Relaxed structures: MnP2O6

In MnP2O6, one O atom in 18 was replaced by N, F or Cl. All runs used one cell of 27 atoms, in which the atoms and the lattice relaxed.

N substituting for O in MnP2O6 (P-31m), 1 in 18, spin-polarized, relaxed in PBEsol (VASP):
27
Lattice="-4.4906 -0.0819 -4.5195 2.3162 3.848 -4.5195 2.2813 -3.9514 -4.6218" pbc="T T T"
O -0.766 -1.613 -10.455
O 1.78 -0.143 -10.455
N -0.719 1.246 -10.357
Mn 0.029 -0.051 -9.159
O 0.877 -1.519 -7.856
O -1.364 -2.518 -7.816
O -1.639 -0.093 -7.753
O 2.863 -0.078 -7.816
O 0.9 1.373 -7.753
O -1.36 2.355 -7.712
P 0.037 -2.685 -6.897
P 2.307 -1.375 -6.897
P -2.215 -1.435 -6.773
P -2.199 1.192 -6.79
P 2.35 1.201 -6.773
P 0.067 2.5 -6.79
O 1.469 -2.545 -5.981
O -0.746 -1.549 -5.909
O 1.715 -0.128 -5.909
O -2.759 -0.093 -5.847
O -0.781 1.353 -5.844
O 1.459 2.343 -5.847
Mn 0.051 -0.087 -4.543
O 0.844 -1.462 -3.215
O -1.685 -0.036 -3.218
O 0.874 1.441 -3.218
Mn 0.002 -0.003 -0.005

F substituting for O in MnP2O6 (P-31m), 1 in 18, spin-polarized, relaxed in PBEsol (VASP):
27
Lattice="-4.558 0.0487 -4.7565 2.2368 3.9717 -4.7565 2.2386 -3.8774 -4.6776" pbc="T T T"
O -0.931 -1.343 -10.856
O 1.628 0.135 -10.856
F -0.895 1.549 -10.729
Mn 0.027 -0.047 -9.424
O -1.733 0.094 -8.114
O 0.785 1.548 -8.114
O -1.473 2.552 -8.087
O -1.457 -2.387 -8.014
O 0.822 -1.423 -8.018
O 2.795 0.068 -8.014
P -2.227 -1.156 -7.164
P 2.115 1.35 -7.164
P -0.028 -2.548 -7.052
P 2.221 -1.25 -7.052
P -2.313 1.413 -7.137
P -0.067 2.709 -7.137
O -2.852 0.074 -6.182
O -0.903 1.564 -6.191
O 1.362 2.507 -6.182
O 1.372 -2.376 -6.095
O -0.886 -1.366 -6.146
O 1.626 0.084 -6.146
Mn -0.054 0.094 -4.736
O -1.71 0.023 -3.322
O 0.835 1.492 -3.322
O 0.87 -1.508 -3.201
Mn -0.004 0.007 -0.02

Cl substituting for O in MnP2O6 (P-31m), 1 in 18, spin-polarized, relaxed in PBEsol (VASP):
27
Lattice="-4.6352 0.0763 -4.8601 2.2515 4.0524 -4.8601 2.2177 -3.8412 -4.7001" pbc="T T T"
O -1.059 -1.226 -11.048
O 1.591 0.305 -11.048
Cl -0.95 1.646 -10.6
Mn 0.054 -0.093 -9.55
O -1.491 -2.312 -8.156
O 0.82 -1.421 -8.171
O 2.748 0.135 -8.156
O -1.787 0.173 -8.227
O 0.743 1.634 -8.227
O -1.545 2.676 -8.185
P -2.292 -1.08 -7.286
P 2.081 1.445 -7.286
P -2.376 1.506 -7.269
P -0.116 2.811 -7.269
P -0.07 -2.487 -7.17
P 2.188 -1.183 -7.17
O -0.854 -1.251 -6.307
O 1.51 0.114 -6.307
O -2.924 0.205 -6.314
O -0.973 1.685 -6.301
O 1.285 2.635 -6.314
O 1.347 -2.334 -6.217
Mn -0.027 0.047 -4.779
O -1.761 0.017 -3.4
O 0.865 1.533 -3.4
O 0.845 -1.464 -3.269
Mn -0.01 0.017 -0.039
